Relaxed structures: AgInS2

In AgInS2, one In atom in 8 was replaced by P, Sc or Re. All runs used one cell of 32 atoms, in which the atoms and the lattice relaxed.

P substituting for In in AgInS2 (I-42d), 1 in 8, relaxed in PBEsol:
32
Lattice="5.7258 5.7292 0.0184 5.7913 -5.7947 -0.17 -5.6127 -0.1485 -11.2692" pbc="T T T"
In 3.016 2.594 -11.27
Ag 0.253 -0.398 -11.141
S 1.97 -1.711 -9.944
S 4.447 1.015 -9.907
S -1.245 1.166 -9.891
S 1.598 4.029 -9.838
P 2.91 -0.09 -8.72
Ag 0.103 -2.913 -8.63
In -2.76 -0.184 -8.466
Ag -0.056 2.748 -8.354
S 4.234 -1.326 -7.474
S 1.582 -4.478 -7.288
S -1.248 -1.518 -7.056
S 1.482 1.536 -6.891
Ag 2.925 -2.828 -5.935
In 5.716 -0.01 -5.858
In 0.079 0.066 -5.635
Ag 2.914 2.987 -5.517
S 4.296 -4.344 -4.435
S 7.103 -1.433 -4.374
S 1.516 -1.503 -4.323
S 4.359 1.347 -4.294
In 5.738 -2.959 -2.991
Ag 8.596 -0.028 -2.944
In 5.836 2.765 -2.909
Ag 2.943 -0.102 -2.804
S 1.428 1.376 -1.454
S 4.346 4.214 -1.538
S 4.398 -1.584 -1.401
S 7.179 1.327 -1.402
In 3.003 2.725 -0.11
Ag 5.749 5.602 0.009

Sc substituting for In in AgInS2 (I-42d), 1 in 8, relaxed in PBEsol:
{"group": "I-4", "cell": {"a": 8.19, "c": 22.679}, "sites": [["Ag", "4e", 0, 0, 0.2499], ["Ag", "4f", 0, 0.5, 0.5003], ["Ag", "8g", 0.2408, 0.254, 0.8729], ["In", "2a", 0, 0, 0], ["In", "2b", 0, 0, 0.5], ["In", "2c", 0, 0.5, 0.25], ["In", "8g", 0.2459, 0.2538, 0.1243], ["S", "8g", 0.001, 0.2526, 0.3128], ["S", "8g", 0.0032, 0.7519, 0.0626], ["S", "8g", 0.004, 0.2475, 0.5628], ["S", "8g", 0.0107, 0.7454, 0.8112], ["Sc", "2d", 0, 0.5, 0.75]]}

Sc substituting for In in AgInS2 (I-42d), 1 in 8, relaxed in HSE06:
{"group": "I-4", "cell": {"a": 8.345, "c": 22.763}, "sites": [["Ag", "4e", 0, 0, 0.2498], ["Ag", "4f", 0, 0.5, 0.5008], ["Ag", "8g", 0.2435, 0.2524, 0.8734], ["In", "2a", 0, 0, 0], ["In", "2b", 0, 0, 0.5], ["In", "2c", 0, 0.5, 0.25], ["In", "8g", 0.2467, 0.2529, 0.1244], ["S", "8g", 0.0037, 0.2432, 0.0624], ["S", "8g", 0.0051, 0.7423, 0.3127], ["S", "8g", 0.0087, 0.2421, 0.5628], ["S", "8g", 0.0137, 0.7406, 0.8117], ["Sc", "2d", 0, 0.5, 0.75]]}

Re substituting for In in AgInS2 (I-42d), 1 in 8, relaxed in PBEsol:
{"group": "I-4", "cell": {"a": 8.134, "c": 22.704}, "sites": [["Ag", "4e", 0, 0, 0.2464], ["Ag", "4f", 0, 0.5, 0.0028], ["Ag", "8g", 0.2442, 0.2543, 0.8724], ["In", "2a", 0, 0, 0], ["In", "2b", 0, 0, 0.5], ["In", "2c", 0, 0.5, 0.25], ["In", "8g", 0.2461, 0.749, 0.8741], ["Re", "2d", 0, 0.5, 0.75], ["S", "8g", 0.001, 0.7277, 0.806], ["S", "8g", 0.0015, 0.2508, 0.5619], ["S", "8g", 0.0022, 0.7504, 0.3118], ["S", "8g", 0.0031, 0.755, 0.0649]]}

Re substituting for In in AgInS2 (I-42d), 1 in 8, relaxed in HSE06:
{"group": "I-4", "cell": {"a": 8.304, "c": 22.645}, "sites": [["Ag", "4e", 0, 0, 0.2479], ["Ag", "4f", 0, 0.5, 0.0029], ["Ag", "8g", 0.2423, 0.2523, 0.8723], ["In", "2a", 0, 0, 0], ["In", "2b", 0, 0, 0.5], ["In", "2c", 0, 0.5, 0.25], ["In", "8g", 0.2464, 0.7466, 0.8739], ["Re", "2d", 0, 0.5, 0.75], ["S", "8g", 0.0054, 0.2451, 0.5619], ["S", "8g", 0.0057, 0.2395, 0.0648], ["S", "8g", 0.0068, 0.7439, 0.3124], ["S", "8g", 0.0084, 0.7268, 0.8065]]}
